Relaxed structures: Ge3C

In Ge3C, every C atom was replaced by Si or Sn. Each began in the structure of Ge3C, and the atoms and the lattice relaxed within its symmetry.

Ge3C (Imm2), relaxed in r2SCAN+rVV10 (VASP):
{"group": "Imm2", "cell": {"a": 3.568, "b": 12.014, "c": 6.295}, "sites": [["C", "4d", 0, 0.1544, 0.3349], ["Ge", "4d", 0, 0.1012, 0.6342], ["Ge", "4d", 0, 0.3219, 0.3355], ["Ge", "4d", 0, 0.3977, 0.6954]]}

Ge3C (Imm2), relaxed in rev-vdW-DF2 (VASP):
{"group": "Imm2", "cell": {"a": 3.597, "b": 12.115, "c": 6.355}, "sites": [["C", "4d", 0, 0.3455, 0.6649], ["Ge", "4d", 0, 0.1025, 0.304], ["Ge", "4d", 0, 0.1785, 0.6644], ["Ge", "4d", 0, 0.3987, 0.3667]]}

Ge3C (Imm2), relaxed in vdW-DF-cx (SIESTA):
{"group": "Imm2", "cell": {"a": 3.618, "b": 12.166, "c": 6.387}, "sites": [["C", "4d", 0, 0.1544, 0.665], ["Ge", "4d", 0, 0.1015, 0.3666], ["Ge", "4d", 0, 0.3216, 0.6643], ["Ge", "4d", 0, 0.3976, 0.3041]]}

SiGe3 (Imm2), relaxed in r2SCAN+rVV10 (VASP):
{"group": "Imm2", "cell": {"a": 3.94, "b": 13.015, "c": 6.81}, "sites": [["Ge", "4d", 0, 0.0943, 0.3368], ["Ge", "4d", 0, 0.341, 0.6669], ["Ge", "4d", 0, 0.4054, 0.3296], ["Si", "4d", 0, 0.156, 0.6668]]}

SiGe3 (Imm2), relaxed in rev-vdW-DF2 (VASP):
{"group": "Imm2", "cell": {"a": 3.979, "b": 13.134, "c": 6.876}, "sites": [["Ge", "4d", 0, 0.0947, 0.3293], ["Ge", "4d", 0, 0.1592, 0.6669], ["Ge", "4d", 0, 0.4055, 0.337], ["Si", "4d", 0, 0.3441, 0.6667]]}

SiGe3 (Imm2), relaxed in vdW-DF-cx (SIESTA):
{"group": "Imm2", "cell": {"a": 4.005, "b": 13.19, "c": 6.916}, "sites": [["Ge", "4d", 0, 0.0947, 0.3291], ["Ge", "4d", 0, 0.159, 0.6668], ["Ge", "4d", 0, 0.4055, 0.3373], ["Si", "4d", 0, 0.344, 0.6669]]}

SnGe3 (Imm2), relaxed in r2SCAN+rVV10 (VASP):
{"group": "Imm2", "cell": {"a": 4.141, "b": 13.69, "c": 7.182}, "sites": [["Ge", "4d", 0, 0.0903, 0.678], ["Ge", "4d", 0, 0.3512, 0.3336], ["Ge", "4d", 0, 0.4103, 0.6548], ["Sn", "4d", 0, 0.1577, 0.3337]]}

SnGe3 (Imm2), relaxed in rev-vdW-DF2 (VASP):
{"group": "Imm2", "cell": {"a": 4.193, "b": 13.837, "c": 7.265}, "sites": [["Ge", "4d", 0, 0.0904, 0.6777], ["Ge", "4d", 0, 0.3514, 0.3335], ["Ge", "4d", 0, 0.4102, 0.6551], ["Sn", "4d", 0, 0.1577, 0.3337]]}

SnGe3 (Imm2), relaxed in vdW-DF-cx (SIESTA):
{"group": "Imm2", "cell": {"a": 4.213, "b": 13.884, "c": 7.296}, "sites": [["Ge", "4d", 0, 0.0906, 0.677], ["Ge", "4d", 0, 0.3512, 0.3337], ["Ge", "4d", 0, 0.41, 0.6558], ["Sn", "4d", 0, 0.1578, 0.3335]]}
